Crystal record: HfZrMoNb2N5 (Imm2)

This crystal was built from Zr2TaNb2N5 (Imm2; itself made from NbN by substitution) by replacing 50% of the Zr by Hf in an ordered pattern, then replacing Ta by Mo.

We optimised the atoms and lattice with plane-wave PBE in VASP, keeping the symmetry. For comparison we relaxed it with the machine-learned potential SevenNet-l3i5.

Computing times, on virtual CPUs of a shared server
Method | k-points | One run
PBE (VASP) | 10×10×10 | 2.8 min on 8 CPUs
r2SCAN (VASP) | 10×10×10 | 7.8 min on 8 CPUs
SevenNet-l3i5 | n/a | under 1 s on 1 CPU
One run is the wall time to compute the 10-atom cell from scratch, at fixed geometry with those k-points, plus any analysis of its bands, orbitals and charges, which differs between methods.

A machine-learned potential finds that this structure, once disturbed, distorts and gains at least 29 meV per atom. The density of states is a broadened average over interpolated bands, and can be 20% or more from the value at the Fermi level itself.

data_HfZrMoNb2N5
_symmetry_space_group_name_H-M 'Imm2'
_symmetry_Int_Tables_number 44
_cell_length_a 3.129
_cell_length_b 4.418
_cell_length_c 16.141
_cell_angle_alpha 90
_cell_angle_beta 90
_cell_angle_gamma 90
loop_
_atom_site_label
_atom_site_fract_x
_atom_site_fract_y
_atom_site_fract_z
N1 0 0 0.9968
N2 0 0 0.5974
N3 0 0 0.2068
N4 0 0 0.7966
N5 0 0 0.4061
Hf1 0 0.5 0
Zr1 0 0.5 0.1974
Nb1 0.5 0 0.1019
Nb2 0.5 0 0.3096
Mo1 0 0.5 0.3874

Property | PBE | SevenNet-l3i5
Formation energy (eV/atom) | −1.147 | −1.125
Volume per atom (Å³) | 11.16 | 11.29
Density of states at E_F (states/eV per atom) | 0.37 | n/a

It has no band gap in PBE, and the states at the Fermi level are mainly Nb d and Mo d.

At 0 K, SevenNet-l3i5 finds it unstable, with imaginary vibration at the zone centre (down to 90i cm⁻¹).